Relaxed structures: Ca2Ir2InSn3

One point defect at a time was put into Ca2Ir2InSn3: Sn-on-Ca antisite (next to 2 In, 3 Ir and 8 Sn); Ca vacancy (next to 3 In, 3 Ir and 7 Sn); Sn interstitial. The perfect cell has 32 atoms. Its lattice was held, and the atoms relaxed.

Ca2Ir2InSn3 (Cm), relaxed in r2SCAN+rVV10:
{"group": "Cm", "cell": {"a": 10.724, "b": 4.348, "c": 7.537, "beta": 90.3}, "sites": [["Ca", "2a", 0.0004, 0, 0.0014], ["Ca", "2a", 0.3638, 0.5, 0.501], ["In", "2a", 0.0731, 0.5, 0.7035], ["Ir", "2a", 0.1445, 0, 0.4934], ["Ir", "2a", 0.2209, 0.5, 0.0046], ["Sn", "2a", 0.0768, 0.5, 0.3009], ["Sn", "2a", 0.2828, 0, 0.796], ["Sn", "2a", 0.2888, 0, 0.2003]]}

A neutral Sn-on-Ca antisite (next to 2 In, 3 Ir and 8 Sn) in Ca2Ir2InSn3 (Cm), 32-atom cell, relaxed in r2SCAN:
32
Lattice="0 8.7244 0 0.0477 4.3622 -7.5738 -10.7881 0 -0.0078" pbc="T T T"
Ca -5.375 6.535 -7.556
Ca 0.006 8.724 -7.561
Ca -5.375 10.914 -7.556
Ir -2.601 4.362 -7.535
Ir -8.483 6.48 -7.53
Ir -3.014 8.724 -7.537
Ir -8.483 10.969 -7.53
Sn -7.702 8.724 -6.088
Sn -7.608 4.362 -6.035
Sn -2.241 6.599 -6.038
Sn -2.241 10.85 -6.038
Sn -4.44 4.362 -5.352
Sn -9.966 6.538 -5.273
Sn -4.559 8.724 -5.294
Sn -9.966 10.911 -5.273
Ca -6.837 2.185 -3.788
Ir -9.193 4.362 -3.825
Ca -1.431 4.362 -3.838
Ca -6.837 6.539 -3.788
Ir -3.839 6.542 -3.85
Ir -9.173 8.724 -3.826
Ir -3.839 10.907 -3.85
Ca -1.436 8.724 -3.73
In -10.021 2.177 -2.262
In -4.626 4.362 -2.252
In -10.021 6.547 -2.262
In -4.488 8.724 -2.203
Sn -2.36 2.248 -1.573
Sn -2.36 6.477 -1.573
Sn -7.638 8.724 -1.564
Sn -7.782 4.362 -1.514
Sn -10.667 8.724 -0.104

A neutral Sn-on-Ca antisite (next to 2 In, 3 Ir and 8 Sn) in Ca2Ir2InSn3 (Cm), 32-atom cell, relaxed in PBEsol:
32
Lattice="0 8.6752 0 0.046 4.3376 -7.5292 -10.6761 0 -0.0094" pbc="T T T"
Ir -2.595 4.338 -7.493
Ir -8.386 6.446 -7.494
Ca -5.307 6.497 -7.517
Ir -2.983 8.675 -7.498
Ca 0.017 8.675 -7.519
Ir -8.386 10.904 -7.494
Ca -5.307 10.853 -7.517
Sn -7.51 4.338 -5.997
Sn -2.208 6.563 -5.999
Sn -7.604 8.675 -6.049
Sn -2.208 10.787 -5.999
Sn -4.412 4.338 -5.327
Sn -4.528 8.675 -5.267
Sn -9.872 6.502 -5.25
Sn -9.872 10.848 -5.25
Ca -6.778 2.172 -3.762
Ir -9.099 4.338 -3.806
Ca -1.428 4.338 -3.814
Ca -6.778 6.503 -3.762
Ir -3.802 6.505 -3.824
Ir -9.083 8.675 -3.804
Ir -3.802 10.845 -3.824
Ca -1.432 8.675 -3.706
In -9.929 2.166 -2.25
In -4.593 4.338 -2.241
In -9.929 6.51 -2.25
In -4.459 8.675 -2.187
Sn -2.319 2.233 -1.565
Sn -2.319 6.442 -1.565
Sn -7.551 8.675 -1.558
Sn -7.685 4.338 -1.51
Sn -10.556 8.675 -0.085

A neutral Ca vacancy (next to 3 In, 3 Ir and 7 Sn) in Ca2Ir2InSn3 (Cm), 32-atom cell, relaxed in r2SCAN:
31
Lattice="0 8.7244 0 0.0477 4.3622 -7.5738 -10.7881 0 -0.0078" pbc="T T T"
Ir -2.959 4.362 -7.571
Ir -8.366 6.545 -7.55
Ca -5.336 6.542 -7.56
Ir -8.366 10.904 -7.55
Ca -5.336 10.907 -7.56
Ir -2.959 8.724 -7.502
Ca 0.023 8.724 -7.526
Sn -7.622 4.362 -6.086
Sn -7.677 8.724 -6.057
Sn -2.226 6.472 -6.015
Sn -2.226 10.977 -6.015
Sn -4.435 4.362 -5.276
Sn -9.937 6.511 -5.287
Sn -4.529 8.724 -5.299
Sn -9.937 10.938 -5.287
Ir -9.132 4.362 -3.856
Ir -9.246 8.724 -3.851
Ca -6.84 2.186 -3.786
Ca -6.84 6.538 -3.786
Ir -3.843 6.568 -3.839
Ca -1.468 8.724 -3.78
Ir -3.843 10.881 -3.839
In -10.005 2.218 -2.277
In -4.503 4.362 -2.264
In -10.005 6.507 -2.277
In -4.575 8.724 -2.244
Sn -2.316 2.259 -1.586
Sn -2.316 6.466 -1.586
Sn -7.778 8.724 -1.56
Sn -7.74 4.362 -1.535
Ca -0.02 8.724 -0.003

A neutral Ca vacancy (next to 3 In, 3 Ir and 7 Sn) in Ca2Ir2InSn3 (Cm), 32-atom cell, relaxed in PBEsol:
31
Lattice="0 8.6752 0 0.046 4.3376 -7.5292 -10.6761 0 -0.0094" pbc="T T T"
Ir -8.277 6.507 -7.51
Ca -5.27 6.505 -7.519
Ir -2.928 8.675 -7.457
Ca 0.035 8.675 -7.477
Ir -8.277 10.843 -7.51
Ca -5.27 10.846 -7.519
Sn -7.526 4.338 -6.045
Sn -2.192 6.432 -5.975
Sn -7.582 8.675 -6.016
Sn -2.192 10.918 -5.975
Sn -4.412 4.338 -5.254
Sn -9.846 6.472 -5.264
Sn -4.498 8.675 -5.271
Sn -9.846 10.878 -5.264
Ca -6.781 2.172 -3.761
Ir -9.043 4.338 -3.83
Ca -6.781 6.503 -3.761
Ir -3.806 6.527 -3.814
Ir -9.155 8.675 -3.826
Ca -1.468 8.675 -3.753
Ir -3.806 10.824 -3.814
In -9.912 2.207 -2.262
In -9.912 6.468 -2.262
In -4.483 4.338 -2.246
In -4.549 8.675 -2.232
Sn -2.28 2.251 -1.58
Sn -2.28 6.424 -1.58
Sn -7.679 8.675 -1.555
Sn -7.638 4.338 -1.529
Ir -2.974 8.675 -0.009
Ca -0.006 8.675 -0.015

A neutral Sn interstitial in Ca2Ir2InSn3 (Cm), 32-atom cell, relaxed in r2SCAN:
33
Lattice="0 8.7244 0 0.0477 4.3622 -7.5738 -10.7881 0 -0.0078" pbc="T T T"
Ca -10.713 4.745 -7.579
Ir -8.227 6.543 -7.57
Ca -5.217 6.543 -7.558
Ca -10.713 8.342 -7.579
Ir -0.06 10.906 -7.566
Ir -2.968 4.39 -7.518
Ir -2.968 8.697 -7.518
Ca -5.164 10.906 -7.541
Sn -7.466 4.563 -5.956
Sn -2.194 6.543 -6.013
Sn -7.466 8.524 -5.956
Sn -2.26 10.906 -6.045
Sn -4.466 4.389 -5.267
Sn -9.841 6.543 -5.289
Sn -4.466 8.698 -5.267
Sn -9.952 10.906 -5.13
Ca -6.723 10.906 -4.02
Ir -9.1 4.359 -3.862
Ir -9.1 8.728 -3.862
Ca -1.405 4.358 -3.756
Ir -3.724 6.543 -3.795
Ca -1.405 8.728 -3.756
Ir -3.733 10.906 -3.842
Ca -6.73 6.543 -3.58
In -9.972 6.543 -2.45
In -9.903 2.181 -2.296
In -4.524 4.335 -2.246
In -4.524 8.751 -2.246
Sn -7.545 4.134 -1.692
Sn -7.545 8.953 -1.692
Sn -2.297 2.181 -1.549
Sn -2.351 6.543 -1.506
Sn -8.227 6.543 -0.047

A neutral Sn interstitial in Ca2Ir2InSn3 (Cm), 32-atom cell, relaxed in PBEsol:
33
Lattice="0 8.6752 0 0.046 4.3376 -7.5292 -10.6761 0 -0.0094" pbc="T T T"
Ir -2.921 4.358 -7.477
Ir -8.138 6.506 -7.527
Ca -5.145 6.506 -7.514
Ir -2.921 8.655 -7.477
Ca -5.117 10.844 -7.499
Ir -0.085 10.844 -7.524
Sn -2.149 6.506 -5.976
Sn -2.242 10.844 -5.988
Sn -7.377 4.531 -5.925
Sn -7.377 8.482 -5.925
Sn -9.75 6.506 -5.265
Sn -4.43 4.359 -5.243
Sn -4.43 8.654 -5.243
Sn -9.86 10.844 -5.103
Ca -6.665 10.844 -3.996
Ir -9.007 4.335 -3.838
Ir -3.697 6.506 -3.785
Ir -9.007 8.678 -3.838
Ir -3.704 10.844 -3.802
Ca -1.397 4.334 -3.73
Ca -1.397 8.679 -3.73
Ca -6.674 6.506 -3.56
In -9.884 6.506 -2.441
In -9.811 2.169 -2.281
In -4.488 4.315 -2.227
In -4.488 8.698 -2.227
Sn -7.452 4.112 -1.681
Sn -7.452 8.901 -1.681
Sn -2.251 2.169 -1.538
Sn -2.334 6.506 -1.515
Sn -8.147 6.506 -0.053
Ca -10.631 0.38 -0.009
Ca -10.631 3.958 -0.009

A neutral Sn interstitial in Ca2Ir2InSn3 (Cm), 32-atom cell, relaxed in r2SCAN+rVV10:
33
Lattice="0 8.696 0 0.0465 4.348 -7.5366 -10.7242 0 -0.009" pbc="T T T"
Ir -2.939 4.371 -7.482
Ca -10.638 4.727 -7.545
Ir -8.175 6.522 -7.533
Ca -5.177 6.522 -7.522
Ca -10.638 8.317 -7.545
Ir -2.939 8.673 -7.482
Ca -5.141 10.87 -7.506
Ir -0.073 10.87 -7.53
Sn -2.167 6.522 -5.984
Sn -2.251 10.87 -6.004
Sn -7.415 4.543 -5.929
Sn -7.415 8.501 -5.929
Sn -9.791 6.522 -5.266
Sn -4.447 4.372 -5.245
Sn -4.447 8.672 -5.245
Sn -9.904 10.87 -5.104
Ca -6.691 10.87 -3.997
Ir -9.047 4.344 -3.843
Ir -3.709 6.522 -3.785
Ir -9.047 8.699 -3.843
Ir -3.719 10.87 -3.814
Ca -1.401 4.345 -3.736
Ca -1.401 8.699 -3.736
Ca -6.698 6.522 -3.567
In -9.922 6.522 -2.443
In -9.85 2.174 -2.284
In -4.503 4.323 -2.233
In -4.503 8.721 -2.233
Sn -7.491 4.124 -1.682
Sn -7.491 8.92 -1.682
Sn -2.269 2.174 -1.54
Sn -2.342 6.522 -1.508
Sn -8.183 6.522 -0.049
